Crystal record: Tm7Co5In6Si3 (P-6)

The starting structure is that of Nd7Ni5In6Ge3 (P-6), with Nd replaced by Tm, Ni replaced by Co, and Ge replaced by Si.

VASP relaxed the atoms and the lattice in PBE, with PBE PAW potentials (Si, Co, In_d, Tm_3), a 520 eV cutoff, Gaussian smearing of 0.1 eV and 3×3×7 k-points along the computed cell's own vectors. The spins are collinear and spin–orbit coupling is left out, so no moment has an orbital part. An atom's moment is the part within a sphere round it, so the atoms' moments needn't add up to the cell's.

Computing times, on virtual CPUs of a shared Intel Xeon server
Method | k-points | Work | Runs | Total CPU time
PBE (VASP) | 3×3×7 | 1 cell of 21 atoms, relaxed | 4 | 5.3 h
A total includes any relaxation, mostly from another method's geometry, and further runs for band edges, spin states, other properties or references, whose cells and meshes can differ.

The 4f electrons of Tm are frozen in the core, as in Tm³⁺, so no computed moment includes theirs. By Hund's rules the free ion has 7 μB, from spin and orbit together, and a crystal's field can lower that. The PBE formation energy is against the pure elements, each relaxed by the same method, and has no fitted corrections. In a test on known compounds, such values lay typically 0.05 eV per atom from measured enthalpies, and over 0.18 in one case of ten. It doesn't show whether the crystal is stable against other compounds.

The crystal is hexagonal (P-6). Its 21-atom cell in fractional coordinates:
a, b, c = 11.189, 11.189, 3.845 Å; α, β, γ = 90°, 90°, 120°
Si 0.4883 0.6008 0.5
Si 0.1125 0.5117 0.5
Si 0.3992 0.8875 0.5
Co 0 0 0
Co 0.6667 0.3333 0
Co 0.1644 0.7379 0.5
Co 0.5735 0.8356 0.5
Co 0.2621 0.4265 0.5
In 0.8457 0.0276 0.5
In 0.1819 0.1543 0.5
In 0.9724 0.8181 0.5
In 0.8203 0.3058 0.5
In 0.4855 0.1797 0.5
In 0.6942 0.5145 0.5
Tm 0.7084 0.7646 0
Tm 0.0562 0.2916 0
Tm 0.2354 0.9438 0
Tm 0.9629 0.5865 0
Tm 0.6235 0.0371 0
Tm 0.4135 0.3765 0
Tm 0.3333 0.6667 0

Spin moments in μB, without the 4f electrons of Tm, in the same order of atoms:
PBE: 0.00 0.00 0.00 0.00 0.03 0.00 0.00 0.00 0.00 0.00 0.00 0.00 0.00 0.00 0.00 0.00 0.00 0.00 0.00 0.00 0.00

Property | Method and value
Net spin moment of the 21-atom cell, without the 4f electrons of Tm | PBE gives 0.06 μB
Formation energy | PBE gives −0.505 eV/atom
Volume | PBE gives 19.85 Å³ per atom

In PBE the state given has no atom with a moment of 0.1 μB or more, and no gap or one of under 0.1 eV. Its spins started with sizes of 2.5 μB on Co. The crystal was first relaxed from a start with parallel spins, and two other patterns of signs were then tried at that geometry. Both ended with much the same moments as the first. An order that wasn't tried may lie lower. The relaxation kept the symmetry of the atoms and their starting spins. Any distortions of under 0.02 Å were then averaged out.